Relaxed structures: Zn2GeSiAs4

In Zn2GeSiAs4, a fraction x of the Ge atoms was replaced by Sn. Every composition used one cell of 16 atoms with 2 of these sites, and the atoms and the lattice relaxed.

Zn4SnGeSi2As8 (P1), relaxed in PBEsol (VASP):
16
Lattice="-2.8289 2.8306 5.6505 2.8235 -2.8249 5.6445 5.6892 5.6924 0.0009" pbc="T T T"
Si 0.07 2.811 2.805
Zn 5.638 2.874 2.822
Zn 2.846 5.626 2.924
As 1.508 1.523 4.136
As 4.185 4.132 4.195
Sn 5.621 5.729 5.538
Si -2.78 2.793 5.644
Zn 2.791 2.884 5.666
Ge 0.084 5.64 5.753
As 1.488 -1.464 7.109
As 4.193 1.45 7.078
As 1.492 4.243 7.12
As 4.185 7.182 7.145
Zn -0.007 2.9 8.37
As 1.41 1.407 9.817
As 4.266 4.34 9.903

Zn2SnSiAs4 (P1), relaxed in PBEsol (VASP):
16
Lattice="-2.8624 2.8589 5.6926 2.8509 -2.8535 5.6836 5.7337 5.7328 -0.0024" pbc="T T T"
Si 0.034 2.82 2.823
Zn 5.7 2.924 2.847
Zn 2.886 5.683 2.951
As 1.494 1.534 4.155
As 4.215 4.16 4.22
Sn 5.656 5.766 5.571
Si -2.799 2.826 5.679
Zn 2.8 2.901 5.684
Sn 0.089 5.687 5.812
As 1.508 -1.489 7.132
As 4.149 1.513 7.202
As 4.206 7.242 7.171
As 1.584 4.19 7.266
Zn -0.048 2.92 8.429
As 1.353 1.355 9.836
As 4.373 4.446 9.912
